Relaxed structures: LaIrAl6

One point defect at a time was put into LaIrAl6: Ir-on-La antisite; Ir vacancy; Al interstitial. The perfect cell has 32 atoms. Its lattice was held, and the atoms relaxed.

LaIrAl6 (P4/mmm), relaxed in r2SCAN+SOC (our DFT code):
{"group": "P4/mmm", "cell": {"a": 4.292, "c": 8.422}, "sites": [["Al", "2h", 0.5, 0.5, 0.1486], ["Al", "4i", 0, 0.5, 0.3393], ["Ir", "1b", 0, 0, 0.5], ["La", "1a", 0, 0, 0]]}

A neutral Ir-on-La antisite in LaIrAl6 (P4/mmm), 32-atom cell, relaxed in r2SCAN (our DFT code):
{"group": "I4/mmm", "cell": {"a": 8.587, "c": 16.844}, "sites": [["Al", "16m", 0.2012, 0.2012, 0.0747], ["Al", "16n", 0, 0.2348, 0.1917], ["Al", "16n", 0, 0.2691, 0.3474], ["Ir", "2a", 0, 0, 0], ["Ir", "4d", 0, 0.5, 0.25], ["Ir", "4e", 0, 0, 0.2858], ["La", "2b", 0, 0, 0.5], ["La", "4c", 0, 0.5, 0]]}

A neutral Ir-on-La antisite in LaIrAl6 (P4/mmm), 32-atom cell, relaxed in PBEsol (VASP):
{"group": "I4/mmm", "cell": {"a": 8.545, "c": 16.79}, "sites": [["Al", "16m", 0.2005, 0.2005, 0.0747], ["Al", "16n", 0, 0.2341, 0.1926], ["Al", "16n", 0, 0.2698, 0.3495], ["Ir", "2a", 0, 0, 0], ["Ir", "4d", 0, 0.5, 0.25], ["Ir", "4e", 0, 0, 0.2874], ["La", "2b", 0, 0, 0.5], ["La", "4c", 0, 0.5, 0]]}

A neutral Ir-on-La antisite in LaIrAl6 (P4/mmm), 32-atom cell, relaxed in r2SCAN+SOC (our DFT code):
{"group": "I4/mmm", "cell": {"a": 8.585, "c": 16.845}, "sites": [["Al", "16m", 0.2015, 0.2015, 0.0747], ["Al", "16n", 0, 0.2348, 0.1917], ["Al", "16n", 0, 0.2691, 0.3473], ["Ir", "2a", 0, 0, 0], ["Ir", "4d", 0, 0.5, 0.25], ["Ir", "4e", 0, 0, 0.2857], ["La", "2b", 0, 0, 0.5], ["La", "4c", 0, 0.5, 0]]}

A neutral Ir vacancy in LaIrAl6 (P4/mmm), 32-atom cell, relaxed in r2SCAN (our DFT code):
{"group": "I4/mmm", "cell": {"a": 8.587, "c": 16.844}, "sites": [["Al", "16m", 0.2482, 0.2482, 0.175], ["Al", "16n", 0, 0.2495, 0.4194], ["Al", "16n", 0, 0.2499, 0.0813], ["Ir", "2b", 0, 0, 0.5], ["Ir", "4c", 0, 0.5, 0], ["La", "4d", 0, 0.5, 0.25], ["La", "4e", 0, 0, 0.2556]]}

A neutral Ir vacancy in LaIrAl6 (P4/mmm), 32-atom cell, relaxed in PBEsol (VASP):
{"group": "I4/mmm", "cell": {"a": 8.545, "c": 16.79}, "sites": [["Al", "16m", 0.2481, 0.2481, 0.1755], ["Al", "16n", 0, 0.2478, 0.0813], ["Al", "16n", 0, 0.2498, 0.4188], ["Ir", "2b", 0, 0, 0.5], ["Ir", "4c", 0, 0.5, 0], ["La", "4d", 0, 0.5, 0.25], ["La", "4e", 0, 0, 0.2561]]}

A neutral Ir vacancy in LaIrAl6 (P4/mmm), 32-atom cell, relaxed in r2SCAN+SOC (our DFT code):
{"group": "I4/mmm", "cell": {"a": 8.585, "c": 16.845}, "sites": [["Al", "16m", 0.2482, 0.2482, 0.1751], ["Al", "16n", 0, 0.2494, 0.4195], ["Al", "16n", 0, 0.25, 0.0813], ["Ir", "2b", 0, 0, 0.5], ["Ir", "4c", 0, 0.5, 0], ["La", "4d", 0, 0.5, 0.25], ["La", "4e", 0, 0, 0.2555]]}

A neutral Al interstitial in LaIrAl6 (P4/mmm), 32-atom cell, relaxed in r2SCAN (our DFT code):
{"group": "I4/mmm", "cell": {"a": 8.587, "c": 16.844}, "sites": [["Al", "2b", 0, 0, 0.5], ["Al", "4e", 0, 0, 0.1759], ["Al", "4e", 0, 0, 0.3269], ["Al", "8g", 0, 0.5, 0.1774], ["Al", "16n", 0, 0.2495, 0.08], ["Al", "16n", 0, 0.2647, 0.4157], ["Ir", "8h", 0.2446, 0.2446, 0.5], ["La", "8f", 0.25, 0.25, 0.25]]}

A neutral Al interstitial in LaIrAl6 (P4/mmm), 32-atom cell, relaxed in PBEsol (VASP):
{"group": "I4/mmm", "cell": {"a": 8.545, "c": 16.79}, "sites": [["Al", "2b", 0, 0, 0.5], ["Al", "4e", 0, 0, 0.1765], ["Al", "4e", 0, 0, 0.3265], ["Al", "8g", 0, 0.5, 0.1779], ["Al", "16n", 0, 0.2493, 0.0805], ["Al", "16n", 0, 0.265, 0.4148], ["Ir", "8h", 0.2444, 0.2444, 0.5], ["La", "8f", 0.25, 0.25, 0.25]]}

A neutral Al interstitial in LaIrAl6 (P4/mmm), 32-atom cell, relaxed in r2SCAN+SOC (our DFT code):
{"group": "I4/mmm", "cell": {"a": 8.585, "c": 16.845}, "sites": [["Al", "2b", 0, 0, 0.5], ["Al", "4e", 0, 0, 0.176], ["Al", "4e", 0, 0, 0.327], ["Al", "8g", 0, 0.5, 0.1775], ["Al", "16n", 0, 0.2495, 0.08], ["Al", "16n", 0, 0.2649, 0.4158], ["Ir", "8h", 0.2447, 0.2447, 0.5], ["La", "8f", 0.25, 0.25, 0.25]]}
